Relaxed structures: AcPtI

The amount of Br in a sheet of AcPtI was varied, by putting it in place of one I atom in cells of 54, 24 and 12 atoms. In each cell the atoms and the in-plane lattice relaxed.

A sheet of AcPtI, relaxed in HSE06 (our DFT code) (doubtful: differences from other cells or methods may come from unequal k-meshes, smearings or other settings):
6
Lattice="2.2867 3.9607 0 -4.5735 0 0 0 0 21.5371" pbc="T T F"
I -1.143 0.66 6.602
Ac 1.143 1.98 8.813
Pt -1.143 3.301 10.434
Pt -1.143 0.66 11.104
Ac 1.143 1.98 12.724
I -1.143 3.301 14.935

A sheet of AcPtI, relaxed in LDA (VASP):
6
Lattice="2.2398 3.8795 0 -4.4797 0 0 0 0 21.5371" pbc="T T F"
I -1.12 0.647 6.631
Ac 1.12 1.94 8.816
Pt -1.12 3.233 10.434
Pt -1.12 0.647 11.103
Ac 1.12 1.94 12.721
I -1.12 3.233 14.906

A sheet of AcPtI, relaxed in revTPSS (VASP):
6
Lattice="2.2784 3.9462 0 -4.5567 0 0 0 0 21.5371" pbc="T T F"
I -1.139 0.658 6.612
Ac 1.139 1.973 8.836
Pt -1.139 3.289 10.501
Pt -1.139 0.658 11.036
Ac 1.139 1.973 12.701
I -1.139 3.289 14.925

Br substituting for I in a sheet of AcPtI, 5.56% Br, relaxed in HSE06 (our DFT code) (doubtful: differences from other cells or methods may come from unequal k-meshes, smearings or other settings):
54
Lattice="6.8565 11.8756 0 -13.7128 0 0 0 0 21.5371" pbc="T T F"
I -10.28 0.657 6.605
I -5.718 0.657 6.605
I -1.143 0.657 6.603
I -7.999 4.617 6.607
I -3.431 4.62 6.603
I 1.145 4.62 6.603
I -5.713 8.578 6.607
I -1.143 8.582 6.605
I 3.427 8.578 6.607
Ac -12.567 1.978 8.813
Ac -7.999 1.978 8.821
Ac -3.431 1.978 8.813
Ac -5.714 5.938 8.817
Ac -1.143 5.941 8.813
Ac 3.428 5.938 8.817
Ac -3.427 9.897 8.821
Ac 1.141 9.897 8.821
Ac 5.714 9.897 8.817
Pt -10.283 3.296 10.438
Pt -5.715 3.296 10.438
Pt -1.143 3.299 10.417
Pt -7.999 7.257 10.438
Pt -3.427 7.26 10.438
Pt 1.141 7.26 10.438
Pt -5.711 11.216 10.438
Pt -1.143 11.216 10.447
Pt 3.425 11.216 10.438
Pt -10.286 0.66 11.117
Pt -5.713 0.66 11.117
Pt -1.143 0.659 11.101
Pt -7.999 4.617 11.115
Pt -3.429 4.619 11.101
Pt 1.144 4.619 11.101
Pt -5.713 8.577 11.115
Pt -1.143 8.576 11.117
Pt 3.427 8.577 11.115
Ac -7.999 1.978 12.736
Ac -3.411 1.989 12.732
Ac 1.125 1.989 12.732
Ac -5.714 5.938 12.73
Ac -1.143 5.918 12.732
Ac 3.428 5.938 12.73
Ac -3.427 9.897 12.736
Ac 1.142 9.897 12.736
Ac 5.714 9.896 12.73
Br -1.143 3.299 14.611
I -10.3 3.299 14.945
I -5.698 3.299 14.945
I -3.421 7.243 14.945
I 1.135 7.243 14.945
I -7.999 7.257 14.944
I -5.722 11.229 14.945
I 3.437 11.229 14.945
I -1.143 11.216 14.951

Br substituting for I in a sheet of AcPtI, 5.56% Br, relaxed in PBEsol (our DFT code):
54
Lattice="6.7697 11.7254 0 -13.5393 0 0 0 0 21.5371" pbc="T T F"
I -10.15 0.649 6.621
I -5.646 0.649 6.621
I -1.128 0.649 6.619
I -7.898 4.558 6.622
I -3.387 4.561 6.619
I 1.13 4.561 6.619
I -5.64 8.469 6.622
I -1.128 8.474 6.621
I 3.383 8.469 6.622
Ac -12.408 1.953 8.815
Ac -7.898 1.953 8.824
Ac -3.388 1.953 8.815
Ac -5.641 5.863 8.82
Ac -1.128 5.866 8.815
Ac 3.385 5.863 8.82
Ac -3.384 9.772 8.824
Ac 1.127 9.772 8.824
Ac 5.641 9.771 8.82
Pt -1.128 3.257 10.43
Pt -10.154 3.256 10.453
Pt -5.642 3.256 10.453
Pt -7.898 7.166 10.452
Pt -3.384 7.167 10.453
Pt 1.127 7.167 10.453
Pt -5.64 11.074 10.453
Pt -1.128 11.074 10.463
Pt 3.383 11.074 10.453
Pt -10.157 0.653 11.101
Pt -5.639 0.653 11.101
Pt -1.128 0.652 11.089
Pt -7.898 4.559 11.1
Pt -3.384 4.56 11.089
Pt 1.128 4.56 11.089
Pt -5.64 8.469 11.1
Pt -1.128 8.466 11.101
Pt 3.384 8.469 11.1
Ac -7.898 1.953 12.732
Ac -3.368 1.964 12.731
Ac 1.112 1.964 12.731
Ac -1.128 5.844 12.731
Ac -5.641 5.863 12.727
Ac 3.385 5.863 12.727
Ac -3.384 9.772 12.732
Ac 1.128 9.772 12.732
Ac 5.641 9.771 12.727
Br -1.128 3.257 14.603
I -10.166 3.257 14.929
I -5.63 3.257 14.929
I -7.898 7.166 14.927
I -3.379 7.155 14.929
I 1.123 7.155 14.929
I -5.648 11.084 14.929
I -1.128 11.074 14.934
I 3.391 11.084 14.929

Br substituting for I in a sheet of AcPtI, 5.56% Br, relaxed in r2SCAN (our DFT code):
54
Lattice="6.8299 11.8296 0 -13.6597 0 0 0 0 21.5371" pbc="T T F"
I -10.241 0.655 6.546
I -5.695 0.655 6.546
I -1.138 0.655 6.545
I -7.968 4.6 6.548
I -3.417 4.602 6.545
I 1.14 4.602 6.545
I -5.691 8.544 6.548
I -1.138 8.548 6.546
I 3.414 8.544 6.548
Ac -12.519 1.97 8.779
Ac -7.968 1.97 8.785
Ac -3.418 1.97 8.779
Ac -5.692 5.915 8.783
Ac -1.138 5.918 8.779
Ac 3.415 5.915 8.783
Ac -3.414 9.859 8.785
Ac 1.137 9.859 8.785
Ac 5.692 9.858 8.783
Pt -10.243 3.284 10.414
Pt -5.693 3.284 10.414
Pt -1.138 3.286 10.397
Pt -7.968 7.229 10.415
Pt -3.414 7.232 10.414
Pt 1.137 7.232 10.414
Pt -5.688 11.172 10.414
Pt -1.138 11.172 10.422
Pt 3.412 11.172 10.414
Pt -10.246 0.658 11.141
Pt -5.691 0.658 11.141
Pt -1.138 0.655 11.125
Pt -7.968 4.599 11.139
Pt -3.417 4.601 11.125
Pt 1.14 4.601 11.125
Pt -5.691 8.544 11.139
Pt -1.138 8.543 11.141
Pt 3.414 8.544 11.139
Ac -7.968 1.971 12.771
Ac -3.398 1.981 12.766
Ac 1.121 1.981 12.766
Ac -5.692 5.915 12.765
Ac -1.138 5.895 12.766
Ac 3.415 5.915 12.765
Ac -3.414 9.858 12.771
Ac 1.138 9.858 12.771
Ac 5.692 9.858 12.765
Br -1.138 3.286 14.668
I -10.262 3.286 15.004
I -5.674 3.286 15.004
I -7.968 7.229 15.002
I -3.407 7.214 15.004
I 1.13 7.214 15.004
I -5.7 11.187 15.004
I -1.138 11.172 15.009
I 3.424 11.187 15.004

Br substituting for I in a sheet of AcPtI, 12.5% Br, relaxed in HSE06 (our DFT code) (doubtful: differences from other cells or methods may come from unequal k-meshes, smearings or other settings):
24
Lattice="4.5566 7.8922 0 -9.1132 0 0 0 0 21.5371" pbc="T T F"
I -5.696 0.658 6.583
I -1.139 0.657 6.585
I -3.418 4.604 6.585
I 1.14 4.604 6.585
Ac -7.972 1.972 8.806
Ac -3.42 1.972 8.806
Ac -1.139 5.922 8.806
Ac 3.417 5.919 8.808
Pt -5.696 3.285 10.446
Pt -1.139 3.288 10.428
Pt -3.414 7.236 10.446
Pt 1.136 7.236 10.446
Pt -5.696 0.658 11.13
Pt -1.139 0.657 11.117
Pt -3.418 4.604 11.117
Pt 1.14 4.604 11.117
Ac 3.417 5.919 12.75
Ac -3.404 1.981 12.762
Ac 1.126 1.981 12.762
Ac -1.139 5.904 12.762
Br -1.139 3.288 14.652
I -5.696 3.292 14.983
I -3.42 7.233 14.983
I 1.142 7.233 14.983

Br substituting for I in a sheet of AcPtI, 12.5% Br, relaxed in PBEsol (our DFT code):
24
Lattice="4.5103 7.8121 0 -9.0206 0 0 0 0 21.5371" pbc="T T F"
I -1.128 0.65 6.625
I -5.638 0.651 6.622
I -3.384 4.558 6.625
I 1.129 4.558 6.625
Ac -7.891 1.952 8.824
Ac -3.385 1.952 8.824
Ac -1.128 5.861 8.824
Ac 3.383 5.859 8.828
Pt -1.128 3.255 10.44
Pt -5.638 3.251 10.461
Pt -3.379 7.163 10.461
Pt 1.124 7.163 10.461
Pt -5.638 0.651 11.116
Pt -1.128 0.651 11.103
Pt -3.382 4.557 11.103
Pt 1.127 4.557 11.103
Ac -3.37 1.961 12.743
Ac 1.115 1.961 12.743
Ac -1.128 5.844 12.743
Ac 3.383 5.859 12.731
Br -1.128 3.255 14.616
I -5.638 3.258 14.942
I -3.385 7.16 14.942
I 1.13 7.16 14.942

Br substituting for I in a sheet of AcPtI, 12.5% Br, relaxed in r2SCAN (our DFT code):
24
Lattice="4.5496 7.8802 0 -9.0992 0 0 0 0 21.5371" pbc="T T F"
I -5.687 0.657 6.548
I -1.137 0.656 6.55
I -3.413 4.597 6.55
I 1.138 4.597 6.55
Ac -7.96 1.969 8.787
Ac -3.414 1.969 8.787
Ac -1.137 5.912 8.787
Ac 3.412 5.91 8.788
Pt -5.687 3.28 10.421
Pt -1.137 3.283 10.407
Pt -3.409 7.225 10.421
Pt 1.134 7.225 10.421
Pt -1.137 0.656 11.142
Pt -3.413 4.597 11.142
Pt 1.138 4.597 11.142
Pt -5.687 0.657 11.152
Ac -3.399 1.977 12.781
Ac 1.125 1.977 12.781
Ac -1.137 5.895 12.781
Ac 3.412 5.91 12.77
Br -1.137 3.283 14.683
I -5.687 3.286 15.018
I -3.414 7.222 15.018
I 1.14 7.222 15.018

Br substituting for I in a sheet of AcPtI, 25% Br, relaxed in HSE06 (our DFT code) (doubtful: differences from other cells or methods may come from unequal k-meshes, smearings or other settings):
12
Lattice="-6.8073 -3.9302 0 2.2851 -3.9579 0 0 0 21.5371" pbc="T T F"
I -3.416 -3.291 6.598
I 1.129 -3.306 6.601
Ac -3.4 -5.921 8.819
Ac -1.144 -1.98 8.821
Pt -5.67 -4.593 10.439
Pt -1.129 -4.61 10.457
Pt -3.396 -3.28 11.145
Pt 1.15 -3.294 11.132
Ac -3.395 -5.918 12.779
Ac -1.107 -1.958 12.767
Br -5.654 -4.584 14.666
I -1.102 -4.594 14.999

Br substituting for I in a sheet of AcPtI, 25% Br, relaxed in PBEsol (our DFT code):
12
Lattice="-6.7549 -3.8999 0 2.2546 -3.9051 0 0 0 21.5371" pbc="T T F"
I -3.379 -3.252 6.632
I 1.124 -3.256 6.634
Ac -3.374 -5.853 8.834
Ac -1.128 -1.953 8.838
Pt -1.128 -4.556 10.476
Pt -5.626 -4.55 10.455
Pt -3.377 -3.251 11.127
Pt 1.129 -3.253 11.114
Ac -3.388 -5.861 12.764
Ac -1.112 -1.944 12.751
Br -5.627 -4.551 14.635
I -1.117 -4.55 14.963

Br substituting for I in a sheet of AcPtI, 25% Br, relaxed in r2SCAN (our DFT code):
12
Lattice="-6.8111 -3.9323 0 2.2732 -3.9373 0 0 0 21.5371" pbc="T T F"
I -3.407 -3.279 6.556
I 1.134 -3.282 6.558
Ac -3.403 -5.902 8.797
Ac -1.137 -1.969 8.798
Pt -5.673 -4.587 10.42
Pt -1.137 -4.594 10.435
Pt -3.404 -3.278 11.165
Pt 1.137 -3.281 11.154
Ac -3.416 -5.909 12.802
Ac -1.121 -1.96 12.79
Br -5.675 -4.589 14.705
I -1.127 -4.588 15.042

Br substituting for I in a sheet of AcPtI, 25% Br, relaxed in LDA (VASP):
12
Lattice="-6.7027 -3.8698 0 2.2367 -3.874 0 0 0 21.5371" pbc="T T F"
I -3.352 -3.227 6.646
I 1.115 -3.23 6.649
Ac -3.348 -5.807 8.835
Ac -1.119 -1.937 8.839
Pt -5.582 -4.514 10.441
Pt -1.12 -4.52 10.461
Pt -3.351 -3.226 11.143
Pt 1.12 -3.227 11.128
Ac -1.104 -1.929 12.75
Ac -3.362 -5.815 12.764
Br -5.585 -4.516 14.619
I -1.109 -4.514 14.947

Br substituting for I in a sheet of AcPtI, 25% Br, relaxed in revTPSS (VASP):
12
Lattice="-6.8161 -3.9353 0 2.2778 -3.9453 0 0 0 21.5371" pbc="T T F"
I -3.411 -3.285 6.632
I 1.133 -3.291 6.634
Ac -3.404 -5.911 8.859
Ac -1.139 -1.973 8.862
Pt -5.677 -4.593 10.507
Pt -1.136 -4.601 10.534
Pt -3.406 -3.282 11.071
Pt 1.143 -3.286 11.061
Ac -3.414 -5.917 12.739
Ac -1.121 -1.962 12.727
Br -5.674 -4.591 14.631
I -1.123 -4.593 14.965
